Crystal record: Cr2GeN (P63/mmc)

Cr2GeN was derived from Ti2GeN (P63/mmc) by replacing Ti by Cr.

How was it computed?
The geometry is from r2SCAN (VASP, 520 eV cutoff) under symmetry constraints. Single-point runs followed with the hybrid HSE06 (VASP). Values from PBEsol (VASP) and the machine-learned potential MACE-MPA-0 follow a separate relaxation.

Computing times, on virtual CPUs of a shared Intel Xeon server
Method | k-points | One run
r2SCAN (VASP) | 15×15×3 | not given
PBEsol (VASP) | 15×15×3 | not given
v2-sregTM (VASP) | 15×15×3 | not given
r2SCAN+SOC (VASP) | 15×15×3 | not given
HSE06 (VASP) | 8×8×2 | not given
MACE-MPA-0 | n/a | under 1 s on 1 CPU
PBEsol+DMFT (w2dynamics) | 20×20×4 | 7.9 min on 8 CPUs
One run is the wall time to compute the 8-atom cell from scratch, at fixed geometry with those k-points, plus any analysis of its bands, orbitals and charges, which differs between methods. DMFT's k-points and times are for primitive cells, which can have fewer atoms, and one run covers its bands and all the iterations of its loop.

r2SCAN tends to overstate a metal's moments. The density of states is a broadened average over interpolated bands, and can be 20% or more from the value at the Fermi level itself. The spins were started parallel, and another order may lie lower.

Where are the atoms?
The crystal is hexagonal (P63/mmc). Its primitive cell in POSCAR format:
Cr2GeN
1.0
0 2.5705 1.4841
0 -2.5705 1.4841
12.4209 0 0
N Cr Ge
2 4 2
Direct
0 0 0
0 0 0.5
0.3333 0.6667 0.5901
0.6667 0.3333 0.4099
0.6667 0.3333 0.0901
0.3333 0.6667 0.9099
0.3333 0.6667 0.25
0.6667 0.3333 0.75

What is known of its stability?
At 0 K, MACE-MPA-0 finds no imaginary vibration in a supercell of 32 atoms.

What does the calculation predict?
Property | r2SCAN | HSE06 | PBEsol | MACE-MPA-0
Formation energy (eV/atom) | −0.302 | n/a | −0.392 | −0.296
Spin moment per atom (μB) | 1.29 | 1.46 | 0.19 | n/a
Volume per atom (Å³) | 11.85 | n/a | 10.81 | 10.76
Bulk modulus (GPa) | n/a | n/a | n/a | 128
Density of states at E_F (states/eV per atom) | 0.49 | n/a | 0.97 | n/a

It has no band gap in r2SCAN, and the states at the Fermi level are mainly Cr d. RPA@PBEsol in the program VASP has no result, as its orbitals don't keep the cell's spin state. Dynamical mean-field theory (PBEsol+DMFT in w2dynamics; U = 5.7 eV and J = 0.7 eV on Cr d; a static U of 6 eV on N p) describes the paramagnet at 600 K. Such results depend on U and J, and some true Mott insulators stay metals. The paramagnet is a bad metal, in which d electrons of Cr scatter too strongly to form quasiparticles, so it has no mass enhancement. It has unscreened d moments of up to 2.1 μB.